Relaxed structures: Al3InN4

One point defect at a time was put into Al3InN4: N vacancy; Al vacancy; In vacancy. The perfect cell has 32 atoms. Its lattice was held, and the atoms relaxed.

A neutral N vacancy in Al3InN4 (P-43m), 32-atom cell, relaxed in PBEsol (GPAW):
{"group": "R3m", "cell": {"a": 12.81, "c": 7.845}, "sites": [["Al", "9b", 0.0899, 0.1798, 0.1697], ["Al", "9b", 0.1644, 0.0822, 0.8322], ["Al", "18c", 0.0019, 0.2483, 0.5023], ["In", "3a", 0, 0, 0.4489], ["In", "9b", 0.1668, 0.3337, 0.8339], ["N", "9b", 0.0766, 0.1531, 0.9303], ["N", "9b", 0.1676, 0.3352, 0.5651], ["N", "9b", 0.1728, 0.0864, 0.5865], ["N", "18c", 0.0124, 0.26, 0.2589]]}

A neutral Al vacancy in Al3InN4 (P-43m), 32-atom cell, spin-polarized, relaxed in PBEsol (GPAW):
{"group": "I-42m", "cell": {"a": 9.058, "c": 9.058}, "sites": [["Al", "2b", 0, 0, 0.5], ["Al", "4c", 0, 0.5, 0], ["Al", "16j", 0.0036, 0.2536, 0.2581], ["In", "8i", 0.2415, 0.2415, 0.0028], ["N", "8i", 0.1194, 0.1194, 0.3714], ["N", "8i", 0.1302, 0.1302, 0.8374], ["N", "16j", 0.1121, 0.383, 0.1327]]}

A neutral In vacancy in Al3InN4 (P-43m), 32-atom cell, spin-polarized, relaxed in PBEsol (GPAW):
{"group": "I-43m", "cell": {"a": 9.058}, "sites": [["Al", "24g", 0.0036, 0.2481, 0.7519], ["In", "6b", 0, 0, 0.5], ["N", "8c", 0.1364, 0.1364, 0.1364], ["N", "24g", 0.1325, 0.3641, 0.3641]]}
